Relaxed structures: Hf2ZrTaSe8

In Hf2ZrTaSe8, one Hf atom in 4 (site 2 of 2) was replaced by Sn or La. All runs used one cell of 24 atoms, in which the atoms and the lattice relaxed.

Hf2ZrTaSe8 (P2/m), relaxed in PBE+D3(BJ) (VASP):
{"group": "P2/m", "cell": {"a": 6.319, "b": 3.64, "c": 12.129, "beta": 90.09}, "sites": [["Hf", "1c", 0, 0, 0.5], ["Hf", "1e", 0.5, 0.5, 0], ["Se", "2m", 0.3359, 0, 0.1338], ["Se", "2m", 0.3397, 0, 0.6315], ["Se", "2n", 0.1691, 0.5, 0.8651], ["Se", "2n", 0.1737, 0.5, 0.3675], ["Ta", "1h", 0.5, 0.5, 0.5], ["Zr", "1a", 0, 0, 0]]}

Sn substituting for Hf (site 2 of 2) in Hf2ZrTaSe8 (P2/m), 1 in 4, relaxed in PBE+D3(BJ) (VASP):
{"group": "C2/m", "cell": {"a": 12.744, "b": 7.344, "c": 13.693, "beta": 117.72}, "sites": [["Hf", "2b", 0, 0.5, 0], ["Hf", "4h", 0, 0.2497, 0.5], ["Se", "4i", 0.0214, 0.5, 0.3684], ["Se", "4i", 0.0215, 0, 0.3685], ["Se", "4i", 0.2324, 0.5, 0.134], ["Se", "4i", 0.2376, 0, 0.1357], ["Se", "8j", 0.017, 0.2565, 0.8653], ["Se", "8j", 0.235, 0.25, 0.6304], ["Sn", "2a", 0, 0, 0], ["Ta", "4i", 0.25, 0, 0.5002], ["Zr", "4e", 0.25, 0.25, 0]]}

La substituting for Hf (site 2 of 2) in Hf2ZrTaSe8 (P2/m), 1 in 4, relaxed in PBE+D3(BJ) (VASP):
{"group": "C2/m", "cell": {"a": 12.92, "b": 7.448, "c": 13.665, "beta": 118.2}, "sites": [["Hf", "2a", 0, 0, 0], ["Hf", "4h", 0, 0.2493, 0.5], ["La", "2b", 0, 0.5, 0], ["Se", "4i", 0.0984, 0, 0.8661], ["Se", "4i", 0.1097, 0.5, 0.8602], ["Se", "4i", 0.1524, 0.5, 0.6292], ["Se", "4i", 0.1527, 0, 0.6308], ["Se", "8j", 0.1054, 0.2491, 0.3702], ["Se", "8j", 0.1584, 0.229, 0.1387], ["Ta", "4i", 0.2491, 0.5, 0.4994], ["Zr", "4e", 0.25, 0.25, 0]]}
